Crystal record: Ba8CaSe3Te6 (P31m)

Ba8CaSe3Te6 was built from Ca3STe2 (P-3m1) by replacing S by Se, then replacing 88.9% of the Ca by Ba in an ordered pattern.

HSE06: hybrid DFT (our DFT code), gave the structure
G0W0@r2SCAN: many-body GW (VASP), at the HSE06 geometry

Computing times, on virtual CPUs of a shared AMD EPYC server
Method | k-points | One run
HSE06 (our DFT code) | 3×3×2 | 1.9 min on 4 CPUs
r2SCAN (our DFT code) | 3×3×2 | 62 s on 2 CPUs
MS1 (VASP) | 3×3×2 | not given
r2SCAN+D4 (VASP) | 3×3×2 | not given
r2SCAN0 (VASP) | 2×2×1 | not given
G0W0@r2SCAN (VASP) | 2×2×1 | not given
evGW0@PBEsol (VASP) | 2×2×1 | not given
One run is the wall time to compute the 18-atom cell from scratch, at fixed geometry with those k-points, plus any analysis of its bands, orbitals and charges, which differs between methods.

The G0W0@r2SCAN gap is rough, as its basis and k-mesh aren't fully converged. Spin-orbit coupling is left out of the properties listed below, though the crystal holds Te.

Property | HSE06 | G0W0@r2SCAN
Band gap (eV) | 2.35 | 2.87
Formation energy (eV/atom) | −2.085 | n/a
Volume per atom (Å³) | 39.95 | n/a
Harmonic-mean electron mass (m_e) | 0.383 | n/a

In HSE06 the gap is indirect. The self-consistent evGW0@PBEsol in the program VASP gives a band gap of 2.63 eV. LDA in our DFT code disagrees on the band gap, giving 1.35 eV. PBEsol in the program Quantum ESPRESSO disagrees on the band gap, giving 1.42 eV.

At 0 K, the machine-learned potential PET-MAD-S 1.6 finds no imaginary vibration in a supercell of 72 atoms. Its HSE06 energy of mixing from Ca3SeTe2 and Ba3SeTe2 in the P-3m1 structure is +18 meV/atom.

The crystal is trigonal (P31m). Its primitive cell in fractional coordinates:
a, b, c = 8.365, 8.365, 11.866 Å; α, β, γ = 90°, 90°, 120°
Se 0.015 0 0.493
Se 0.3333 0.6817 0.493
Se 0.6517 0.3183 0.493
Ba 0.9975 0 0.0032
Ba 0.3333 0.6641 0.0032
Ba 0.6692 0.3359 0.0032
Ba 0.002 0.6686 0.6506
Ba 0.3333 0.3314 0.6506
Ba 0.6647 0 0.6506
Ba 0.6667 0.6667 0.346
Ba 0 0.3333 0.346
Ca 0.3333 0 0.3461
Te 0.0136 0.6803 0.1801
Te 0.3333 0.3197 0.1801
Te 0.6531 0 0.1801
Te 0.3333 0 0.8288
Te 0.6667 0.6667 0.8262
Te 0 0.3333 0.8262